CuMnF4 (Cmmm)

The starting structure is that of LiMnF4 (Imma), with Li replaced by Cu.

VASP relaxed the atoms and the lattice in PBE+U, with PBE PAW potentials (F, Mn_pv, Cu), a 520 eV cutoff, Gaussian smearing of 0.05 eV, U = 3.9 eV on Mn d and 5×5×5 k-points along the computed cell's own vectors. r2SCAN was run once at that geometry, with no U, from the same starting spins. The spins are collinear and spin–orbit coupling is left out, so no moment has an orbital part. An atom's moment is the part within a sphere round it, so the atoms' moments needn't add up to the cell's. In a test, such moments on V to Ni lay typically 0.2 to 0.4 μB from measured ordered moments. In a test, a search of spin orders like the one below ended with antiparallel spins for three in four known antiferromagnets, and with parallel ones for seven in eight ferromagnets.

Computing times, on virtual CPUs of a shared Intel Xeon server
Method | k-points | Work | Runs | Total CPU time
PBE+U (VASP) | 5×5×5 | 1 cell of 12 atoms, relaxed | 11 | 2.8 h
r2SCAN (VASP) | 5×5×5 | 1 cell of 12 atoms, fixed geometry | 1 | 46 min
A total includes any relaxation, mostly from another method's geometry, and further runs for band edges, spin states, other properties or references, whose cells and meshes can differ.

A machine-learned potential finds that the relaxed structure, once disturbed, distorts and gains about 10 meV per atom or more. In a metal, r2SCAN tends to overstate moments. The PBE+U formation energy is against the pure elements, each relaxed by the same method but with no U on Mn. It includes the fitted corrections of Wang et al. (2021) that the Materials Project uses: −0.462 eV for each F and −1.668 eV for each Mn. In a test on known compounds, such values lay typically 0.05 eV per atom from measured enthalpies, and over 0.18 in one case of ten. It doesn't show whether the crystal is stable against other compounds.

The crystal is orthorhombic, Cmmm (No. 65), with a = 6.716 Å, b = 6.816 Å, c = 3.308 Å. These and the sites are of the conventional cell, and the computed one has 12 atoms.

Element | Site | Position | Spin moment in PBE+U (μB) | Spin moment in r2SCAN (μB)
F | 4g | 0.2961, 0, 0 | −0.02 | 0.00
F | 4j | 0, 0.1946, 1/2 | −0.04 | −0.01
Mn | 2c | 0, 1/2, 1/2 | 4.61 | 4.52
Cu | 2a | 0, 0, 0 | −0.67 | −0.70

Net spin moment of the 12-atom cell: PBE+U gives 8.00 μB, r2SCAN gives 8.00 μB
Formation energy: PBE+U gives −2.387 eV/atom
Volume: PBE+U gives 12.62 Å³ per atom

In PBE+U the state given has antiparallel spins that don't cancel, and no gap or one of under 0.1 eV. Its spins started with sizes of 5 μB on Mn and 1 μB on Cu. The crystal was first relaxed from a start with parallel spins, and two other patterns of signs were then tried at that geometry. The lower lay 73 meV per atom of Cu or Mn below the first state, so it was relaxed in its turn and is the one given. The first had parallel spins, with a net moment of 12.00 μB for this cell. An order that wasn't tried may lie lower. The relaxation kept the symmetry of the atoms and their starting spins. Any distortions of under 0.02 Å were then averaged out. The crystal started in the space group Imma and ended in Cmmm. That change may belong to this one state at 0 K, and need not be seen in a sample.